Relaxed structures: MgTi2Rh3

In MgTi2Rh3, every Ti atom was replaced by V, Zr or Nb. Each began in the structure of MgTi2Rh3, and the atoms and the lattice relaxed within its symmetry.

MgV2Rh3 (P4/mmm), spin-polarized, relaxed in PBEsol:
{"group": "P4/mmm", "cell": {"a": 2.816, "c": 10.431}, "sites": [["Mg", "1a", 0, 0, 0], ["Rh", "1d", 0.5, 0.5, 0.5], ["Rh", "2h", 0.5, 0.5, 0.1827], ["V", "2g", 0, 0, 0.3326]]}

MgZr2Rh3 (P4/mmm), relaxed in PBEsol:
{"group": "P4/mmm", "cell": {"a": 3.267, "c": 9.312}, "sites": [["Mg", "1a", 0, 0, 0], ["Rh", "1d", 0.5, 0.5, 0.5], ["Rh", "2h", 0.5, 0.5, 0.1695], ["Zr", "2g", 0, 0, 0.3245]]}

MgZr2Rh3 (P4/mmm), held on the lattice of MgTi2Rh3, relaxed in r2SCAN:
{"group": "P4/mmm", "cell": {"a": 3.104, "c": 9.219}, "sites": [["Mg", "1a", 0, 0, 0], ["Rh", "1d", 0.5, 0.5, 0.5], ["Rh", "2h", 0.5, 0.5, 0.1581], ["Zr", "2g", 0, 0, 0.3236]]}

MgZr2Rh3 (P4/mmm), held on the lattice of MgTi2Rh3, relaxed in PBEsol:
{"group": "P4/mmm", "cell": {"a": 3.085, "c": 9.18}, "sites": [["Mg", "1a", 0, 0, 0], ["Rh", "1d", 0.5, 0.5, 0.5], ["Rh", "2h", 0.5, 0.5, 0.1585], ["Zr", "2g", 0, 0, 0.3242]]}
